Relaxed structures: YCuO2

In YCuO2, one Y atom in 8 was replaced by Ca, Sr or Ba. All runs used one cell of 32 atoms, in which the atoms and the lattice relaxed.

YCuO2 (P63/mmc), relaxed in r2SCAN+SOC (our DFT code):
{"group": "P6_3/mmc", "cell": {"a": 3.533, "c": 11.329}, "sites": [["Cu", "2d", "1/3", "2/3", 0.75], ["O", "4f", "1/3", "2/3", 0.5904], ["Y", "2a", 0, 0, 0]]}

Ca substituting for Y in YCuO2 (P63/mmc), 1 in 8, relaxed in r2SCAN (our DFT code):
{"group": "P-3m1", "cell": {"a": 7.054, "c": 11.386}, "sites": [["Ca", "1a", 0, 0, 0], ["Cu", "2d", "1/3", "2/3", 0.7487], ["Cu", "6i", 0.1709, 0.3417, 0.2503], ["O", "2d", "1/3", "2/3", 0.5899], ["O", "2d", "1/3", "2/3", 0.9061], ["O", "6i", 0.1666, 0.3331, 0.4096], ["O", "6i", 0.1722, 0.3444, 0.0934], ["Y", "1b", 0, 0, 0.5], ["Y", "3e", 0, 0.5, 0], ["Y", "3f", 0, 0.5, 0.5]]}

Ca substituting for Y in YCuO2 (P63/mmc), 1 in 8, relaxed in PBEsol (our DFT code):
{"group": "P-3m1", "cell": {"a": 7.035, "c": 11.265}, "sites": [["Ca", "1a", 0, 0, 0], ["Cu", "2d", "1/3", "2/3", 0.7486], ["Cu", "6i", 0.1698, 0.3395, 0.2503], ["O", "2d", "1/3", "2/3", 0.589], ["O", "2d", "1/3", "2/3", 0.9071], ["O", "6i", 0.1665, 0.333, 0.4102], ["O", "6i", 0.172, 0.3439, 0.0927], ["Y", "1b", 0, 0, 0.5], ["Y", "3e", 0, 0.5, 0], ["Y", "3f", 0, 0.5, 0.5]]}

Ca substituting for Y in YCuO2 (P63/mmc), 1 in 8, relaxed in r2SCAN+SOC (our DFT code):
{"group": "P-3m1", "cell": {"a": 7.054, "c": 11.384}, "sites": [["Ca", "1a", 0, 0, 0], ["Cu", "2d", "1/3", "2/3", 0.7487], ["Cu", "6i", 0.171, 0.3421, 0.2503], ["O", "2d", "1/3", "2/3", 0.5899], ["O", "2d", "1/3", "2/3", 0.9061], ["O", "6i", 0.1666, 0.3332, 0.4096], ["O", "6i", 0.1722, 0.3445, 0.0934], ["Y", "1b", 0, 0, 0.5], ["Y", "3e", 0, 0.5, 0], ["Y", "3f", 0, 0.5, 0.5]]}

Ca substituting for Y in YCuO2 (P63/mmc), 1 in 8, relaxed in WC (SIESTA):
{"group": "P-3m1", "cell": {"a": 7.039, "c": 11.343}, "sites": [["Ca", "1a", 0, 0, 0], ["Cu", "2d", "1/3", "2/3", 0.7488], ["Cu", "6i", 0.1704, 0.3409, 0.2501], ["O", "2d", "1/3", "2/3", 0.5886], ["O", "2d", "1/3", "2/3", 0.9077], ["O", "6i", 0.1665, 0.3331, 0.4106], ["O", "6i", 0.1718, 0.3435, 0.0919], ["Y", "1b", 0, 0, 0.5], ["Y", "3e", 0, 0.5, 0], ["Y", "3f", 0, 0.5, 0.5]]}

Sr substituting for Y in YCuO2 (P63/mmc), 1 in 8, relaxed in r2SCAN (our DFT code):
{"group": "P-3m1", "cell": {"a": 7.118, "c": 11.382}, "sites": [["Cu", "2d", "1/3", "2/3", 0.7478], ["Cu", "6i", 0.1778, 0.3556, 0.2523], ["O", "2d", "1/3", "2/3", 0.5889], ["O", "2d", "1/3", "2/3", 0.9052], ["O", "6i", 0.1668, 0.3335, 0.411], ["O", "6i", 0.179, 0.358, 0.0954], ["Sr", "1a", 0, 0, 0], ["Y", "1b", 0, 0, 0.5], ["Y", "3e", 0, 0.5, 0], ["Y", "3f", 0, 0.5, 0.5]]}

Sr substituting for Y in YCuO2 (P63/mmc), 1 in 8, relaxed in PBEsol (our DFT code):
{"group": "P-3m1", "cell": {"a": 7.096, "c": 11.267}, "sites": [["Cu", "2d", "1/3", "2/3", 0.7477], ["Cu", "6i", 0.1779, 0.3557, 0.2524], ["O", "2d", "1/3", "2/3", 0.5882], ["O", "2d", "1/3", "2/3", 0.906], ["O", "6i", 0.1666, 0.3333, 0.4117], ["O", "6i", 0.1787, 0.3574, 0.0947], ["Sr", "1a", 0, 0, 0], ["Y", "1b", 0, 0, 0.5], ["Y", "3e", 0, 0.5, 0], ["Y", "3f", 0, 0.5, 0.5]]}

Sr substituting for Y in YCuO2 (P63/mmc), 1 in 8, relaxed in r2SCAN+SOC (our DFT code):
{"group": "P-3m1", "cell": {"a": 7.118, "c": 11.381}, "sites": [["Cu", "2d", "1/3", "2/3", 0.7478], ["Cu", "6i", 0.1776, 0.3553, 0.2522], ["O", "2d", "1/3", "2/3", 0.5889], ["O", "2d", "1/3", "2/3", 0.9052], ["O", "6i", 0.1667, 0.3335, 0.411], ["O", "6i", 0.179, 0.358, 0.0954], ["Sr", "1a", 0, 0, 0], ["Y", "1b", 0, 0, 0.5], ["Y", "3e", 0, 0.5, 0], ["Y", "3f", 0, 0.5, 0.5]]}

Sr substituting for Y in YCuO2 (P63/mmc), 1 in 8, relaxed in WC (SIESTA):
{"group": "P-3m1", "cell": {"a": 7.099, "c": 11.343}, "sites": [["Cu", "2d", "1/3", "2/3", 0.7478], ["Cu", "6i", 0.1795, 0.359, 0.2523], ["O", "2d", "1/3", "2/3", 0.5878], ["O", "2d", "1/3", "2/3", 0.9066], ["O", "6i", 0.1667, 0.3333, 0.4122], ["O", "6i", 0.1787, 0.3574, 0.0941], ["Sr", "1a", 0, 0, 0], ["Y", "1b", 0, 0, 0.5], ["Y", "3e", 0, 0.5, 0], ["Y", "3f", 0, 0.5, 0.5]]}

Ba substituting for Y in YCuO2 (P63/mmc), 1 in 8, relaxed in r2SCAN (our DFT code):
{"group": "P-3m1", "cell": {"a": 7.192, "c": 11.366}, "sites": [["Ba", "1a", 0, 0, 0], ["Cu", "2d", "1/3", "2/3", 0.7467], ["Cu", "6i", 0.1842, 0.3684, 0.2545], ["O", "2d", "1/3", "2/3", 0.5877], ["O", "2d", "1/3", "2/3", 0.9043], ["O", "6i", 0.1668, 0.3336, 0.4126], ["O", "6i", 0.1861, 0.3722, 0.0975], ["Y", "1b", 0, 0, 0.5], ["Y", "3e", 0, 0.5, 0], ["Y", "3f", 0, 0.5, 0.5]]}

Ba substituting for Y in YCuO2 (P63/mmc), 1 in 8, relaxed in PBEsol (our DFT code):
{"group": "P-3m1", "cell": {"a": 7.16, "c": 11.266}, "sites": [["Ba", "1a", 0, 0, 0], ["Cu", "2d", "1/3", "2/3", 0.7467], ["Cu", "6i", 0.1855, 0.3709, 0.2547], ["O", "2d", "1/3", "2/3", 0.5872], ["O", "2d", "1/3", "2/3", 0.905], ["O", "6i", 0.1666, 0.3333, 0.4131], ["O", "6i", 0.1856, 0.3713, 0.0969], ["Y", "1b", 0, 0, 0.5], ["Y", "3e", 0, 0.5, 0], ["Y", "3f", 0, 0.5, 0.5]]}

Ba substituting for Y in YCuO2 (P63/mmc), 1 in 8, relaxed in r2SCAN+SOC (our DFT code):
{"group": "P-3m1", "cell": {"a": 7.191, "c": 11.367}, "sites": [["Ba", "1a", 0, 0, 0], ["Cu", "2d", "1/3", "2/3", 0.7467], ["Cu", "6i", 0.1842, 0.3683, 0.2544], ["O", "2d", "1/3", "2/3", 0.5877], ["O", "2d", "1/3", "2/3", 0.9043], ["O", "6i", 0.1668, 0.3336, 0.4126], ["O", "6i", 0.186, 0.3721, 0.0975], ["Y", "1b", 0, 0, 0.5], ["Y", "3e", 0, 0.5, 0], ["Y", "3f", 0, 0.5, 0.5]]}

Ba substituting for Y in YCuO2 (P63/mmc), 1 in 8, relaxed in HSE06 (VASP):
{"group": "P-3m1", "cell": {"a": 7.151, "c": 11.486}, "sites": [["Ba", "1a", 0, 0, 0], ["Cu", "2d", "1/3", "2/3", 0.747], ["Cu", "6i", 0.1839, 0.3678, 0.2542], ["O", "2d", "1/3", "2/3", 0.5876], ["O", "2d", "1/3", "2/3", 0.9049], ["O", "6i", 0.1669, 0.3338, 0.4123], ["O", "6i", 0.1855, 0.3711, 0.0976], ["Y", "1b", 0, 0, 0.5], ["Y", "3e", 0, 0.5, 0], ["Y", "3f", 0, 0.5, 0.5]]}

Ba substituting for Y in YCuO2 (P63/mmc), 1 in 8, relaxed in WC (SIESTA):
{"group": "P-3m1", "cell": {"a": 7.16, "c": 11.345}, "sites": [["Ba", "1a", 0, 0, 0], ["Cu", "2d", "1/3", "2/3", 0.7468], ["Cu", "6i", 0.1924, 0.3847, 0.2549], ["O", "2d", "1/3", "2/3", 0.5869], ["O", "2d", "1/3", "2/3", 0.9055], ["O", "6i", 0.1668, 0.3336, 0.4134], ["O", "6i", 0.1859, 0.3717, 0.0964], ["Y", "1b", 0, 0, 0.5], ["Y", "3e", 0, 0.5, 0], ["Y", "3f", 0, 0.5, 0.5]]}
